Relaxed structures: Cs2SnBrI3

In Cs2SnBrI3, every Cs atom was replaced by K or Rb. Each began in the structure of Cs2SnBrI3, and the atoms and the lattice relaxed within its symmetry.

Cs2SnBrI3 (Immm), relaxed in PBEsol (our DFT code):
{"group": "Immm", "cell": {"a": 5.752, "b": 6.063, "c": 19.05}, "sites": [["Br", "2b", 0, 0.5, 0.5], ["Cs", "4i", 0, 0, 0.3622], ["I", "2d", 0, 0.5, 0], ["I", "4i", 0, 0, 0.1645], ["Sn", "2a", 0, 0, 0]]}

Cs2SnBrI3 (Immm), relaxed in r2SCAN+D3(BJ)-ATM (our DFT code):
{"group": "Immm", "cell": {"a": 5.789, "b": 6.104, "c": 19.291}, "sites": [["Br", "2b", 0, 0.5, 0.5], ["Cs", "4i", 0, 0, 0.3619], ["I", "2d", 0, 0.5, 0], ["I", "4i", 0, 0, 0.1645], ["Sn", "2a", 0, 0, 0]]}

Cs2SnBrI3 (Immm), relaxed in LDA (CP2K):
{"group": "Immm", "cell": {"a": 5.686, "b": 5.965, "c": 18.698}, "sites": [["Br", "2b", 0, 0.5, 0.5], ["Cs", "4i", 0, 0, 0.3635], ["I", "2d", 0, 0.5, 0], ["I", "4i", 0, 0, 0.1661], ["Sn", "2a", 0, 0, 0]]}

K2SnBrI3 (Immm), unstable to distortion according to a learned potential, relaxed in PBEsol (our DFT code):
{"group": "Immm", "cell": {"a": 5.693, "b": 6.044, "c": 17.885}, "sites": [["Br", "2b", 0, 0.5, 0.5], ["I", "2d", 0, 0.5, 0], ["I", "4i", 0, 0, 0.1735], ["K", "4i", 0, 0, 0.3643], ["Sn", "2a", 0, 0, 0]]}

K2SnBrI3 (Immm), unstable to distortion according to a learned potential, relaxed in LDA (CP2K):
{"group": "Immm", "cell": {"a": 5.633, "b": 5.954, "c": 17.477}, "sites": [["Br", "2b", 0, 0.5, 0.5], ["I", "2d", 0, 0.5, 0], ["I", "4i", 0, 0, 0.1758], ["K", "4i", 0, 0, 0.3665], ["Sn", "2a", 0, 0, 0]]}

Rb2SnBrI3 (Immm), unstable to distortion according to a learned potential, relaxed in PBEsol (our DFT code):
{"group": "Immm", "cell": {"a": 5.714, "b": 6.047, "c": 18.425}, "sites": [["Br", "2b", 0, 0.5, 0.5], ["I", "2d", 0, 0.5, 0], ["I", "4i", 0, 0, 0.1692], ["Rb", "4i", 0, 0, 0.3634], ["Sn", "2a", 0, 0, 0]]}

Rb2SnBrI3 (Immm), unstable to distortion according to a learned potential, relaxed in r2SCAN+D3(BJ)-ATM (our DFT code):
{"group": "Immm", "cell": {"a": 5.736, "b": 6.075, "c": 18.581}, "sites": [["Br", "2b", 0, 0.5, 0.5], ["I", "2d", 0, 0.5, 0], ["I", "4i", 0, 0, 0.1697], ["Rb", "4i", 0, 0, 0.3635], ["Sn", "2a", 0, 0, 0]]}

Rb2SnBrI3 (Immm), unstable to distortion according to a learned potential, relaxed in LDA (CP2K):
{"group": "Immm", "cell": {"a": 5.653, "b": 5.954, "c": 18.064}, "sites": [["Br", "2b", 0, 0.5, 0.5], ["I", "2d", 0, 0.5, 0], ["I", "4i", 0, 0, 0.171], ["Rb", "4i", 0, 0, 0.365], ["Sn", "2a", 0, 0, 0]]}

Rb2SnBrI3 (Immm), held on the lattice of Cs2SnBrI3, relaxed in r2SCAN (our DFT code):
{"group": "Immm", "cell": {"a": 5.827, "b": 6.145, "c": 19.444}, "sites": [["Br", "2b", 0, 0.5, 0.5], ["I", "2d", 0, 0.5, 0], ["I", "4i", 0, 0, 0.165], ["Rb", "4i", 0, 0, 0.3617], ["Sn", "2a", 0, 0, 0]]}

Rb2SnBrI3 (Immm), held on the lattice of Cs2SnBrI3, relaxed in PBEsol (our DFT code):
{"group": "Immm", "cell": {"a": 5.752, "b": 6.063, "c": 19.049}, "sites": [["Br", "2b", 0, 0.5, 0.5], ["I", "2d", 0, 0.5, 0], ["I", "4i", 0, 0, 0.1657], ["Rb", "4i", 0, 0, 0.3616], ["Sn", "2a", 0, 0, 0]]}

Rb2SnBrI3 (Immm), held on the lattice of Cs2SnBrI3, relaxed in LDA (CP2K):
{"group": "Immm", "cell": {"a": 5.686, "b": 5.964, "c": 18.698}, "sites": [["Br", "2b", 0, 0.5, 0.5], ["I", "2d", 0, 0.5, 0], ["I", "4i", 0, 0, 0.1675], ["Rb", "4i", 0, 0, 0.3629], ["Sn", "2a", 0, 0, 0]]}
